Relaxed structures: MgAu

One point defect at a time was put into MgAu: Mg vacancy; Au-on-Mg antisite. The perfect cell has 32 atoms. Its lattice was held, and the atoms relaxed.

A neutral Au-on-Mg antisite in MgAu (Pm-3m), 32-atom cell, relaxed in PBEsol (VASP):
{"group": "Fm-3m", "cell": {"a": 13.026}, "sites": [["Au", "4b", 0, 0, 0.5], ["Au", "32f", 0.124, 0.124, 0.124], ["Au", "32f", 0.1276, 0.1276, 0.3724], ["Mg", "4a", 0, 0, 0], ["Mg", "8c", 0.25, 0.25, 0.25], ["Mg", "24d", 0, 0.25, 0.25], ["Mg", "24e", 0, 0, 0.2543]]}
